Monoclinic CdSbO2Cl from first principles

The starting structure is a calculated one, made by putting other elements into a structure from the Materials Project or the Crystallography Open Database and relaxing it with the learned potential PET-OMat.

Method
Our DFT code relaxed the cell in r2SCAN, with our DFT code's soft PAW datasets, plane waves to 500 eV, Gaussian smearing of 0.02 eV. That geometry also served for the hybrid HSE06 (VASP). A copy was also relaxed with PBEsol (our DFT code).

Computing times, on virtual CPUs of a shared AMD EPYC server
Method | k-points | One run
r2SCAN (our DFT code) | 4×6×3 | 49 s on 1 CPU
PBEsol (our DFT code) | 4×6×3 | 24 s on 1 CPU
r2SCAN+D4 (our DFT code) | 4×6×3 | 32 s on 1 CPU
OFR2 (VASP) | 4×6×3 | not given
HSE06 (VASP) | 2×3×2 | not given
PBE0 (our DFT code) | 2×3×2 | 42 s on 1 CPU
One run is the wall time to compute the 10-atom cell from scratch, at fixed geometry with those k-points, plus any analysis of its bands, orbitals and charges, which differs between methods.

Spin-orbit coupling is left out of the properties listed below, though the crystal holds Sb.

Structure
data_CdSbO2Cl
_symmetry_space_group_name_H-M 'P21/m'
_symmetry_Int_Tables_number 11
_cell_length_a 6.164
_cell_length_b 3.975
_cell_length_c 7.629
_cell_angle_alpha 90
_cell_angle_beta 103.85
_cell_angle_gamma 90
loop_
_atom_site_label
_atom_site_fract_x
_atom_site_fract_y
_atom_site_fract_z
O1 0.0401 0.25 0.916
O2 0.0141 0.25 0.3436
Cl1 0.4453 0.25 0.6725
Cd1 0.1863 0.75 0.4312
Sb1 0.8278 0.25 0.0916

Stability
At 0 K, r2SCAN finds no imaginary vibration at the zone centre.

Properties
Band gap (eV): r2SCAN gives 2.88, HSE06 gives 3.49, PBEsol gives 2.50
Formation energy (eV/atom): r2SCAN gives −1.424, PBEsol gives −1.283
Volume per atom (Å³): r2SCAN gives 18.15, PBEsol gives 17.75
Mean static permittivity: r2SCAN gives 14.0, PBEsol gives 15.8
Bulk modulus (GPa): PBEsol gives 56
Harmonic-mean electron mass (m_e): r2SCAN gives 0.723, PBEsol gives 0.735

In r2SCAN the gap is indirect.